Relaxed structures: TiO2

A uniaxial stress strained TiO2 along [010]. Positive strain is tensile. The atoms and the rest of the lattice relaxed, so that the only stress is the imposed one.

TiO2 (C2/m), -2% uniaxial strain along [010], relaxed in PBE (VASP):
{"group": "C2/m", "cell": {"a": 12.404, "b": 3.685, "c": 6.662, "beta": 107.28}, "sites": [["O", "4i", 0.0575, 0, 0.3701], ["O", "4i", 0.1299, 0, 0.0034], ["O", "4i", 0.1412, 0.5, 0.7093], ["O", "4i", 0.2358, 0.5, 0.3474], ["Ti", "4i", 0.0998, 0, 0.7113], ["Ti", "4i", 0.1912, 0, 0.2807]]}

TiO2 (C2/m), -1% uniaxial strain along [010], relaxed in PBE (VASP):
{"group": "C2/m", "cell": {"a": 12.343, "b": 3.722, "c": 6.644, "beta": 107.13}, "sites": [["O", "4i", 0.0578, 0, 0.3699], ["O", "4i", 0.1314, 0, 0.0034], ["O", "4i", 0.1399, 0.5, 0.7079], ["O", "4i", 0.2358, 0.5, 0.3466], ["Ti", "4i", 0.1003, 0, 0.7107], ["Ti", "4i", 0.1926, 0, 0.2812]]}

TiO2 (C2/m), +1% uniaxial strain along [010], relaxed in PBE (VASP):
{"group": "C2/m", "cell": {"a": 12.238, "b": 3.797, "c": 6.609, "beta": 106.89}, "sites": [["O", "4i", 0.0584, 0, 0.3697], ["O", "4i", 0.1339, 0, 0.0036], ["O", "4i", 0.1377, 0.5, 0.7058], ["O", "4i", 0.2358, 0.5, 0.3454], ["Ti", "4i", 0.101, 0, 0.7096], ["Ti", "4i", 0.1955, 0, 0.2825]]}

TiO2 (C2/m), +2% uniaxial strain along [010], relaxed in PBE (VASP):
{"group": "C2/m", "cell": {"a": 12.192, "b": 3.835, "c": 6.592, "beta": 106.8}, "sites": [["O", "4i", 0.0587, 0, 0.3697], ["O", "4i", 0.1349, 0, 0.0037], ["O", "4i", 0.1368, 0.5, 0.705], ["O", "4i", 0.2358, 0.5, 0.3449], ["Ti", "4i", 0.1013, 0, 0.7092], ["Ti", "4i", 0.1968, 0, 0.2832]]}

TiO2 (C2/m), +2% uniaxial strain along [010], other dimensions held, relaxed in PBE (VASP):
{"group": "C2/m", "cell": {"a": 12.288, "b": 3.835, "c": 6.626, "beta": 107.0}, "sites": [["O", "4i", 0.0581, 0, 0.369], ["O", "4i", 0.1352, 0, 0.0037], ["O", "4i", 0.1378, 0.5, 0.7051], ["O", "4i", 0.2361, 0.5, 0.3451], ["Ti", "4i", 0.1012, 0, 0.7092], ["Ti", "4i", 0.1962, 0, 0.2829]]}
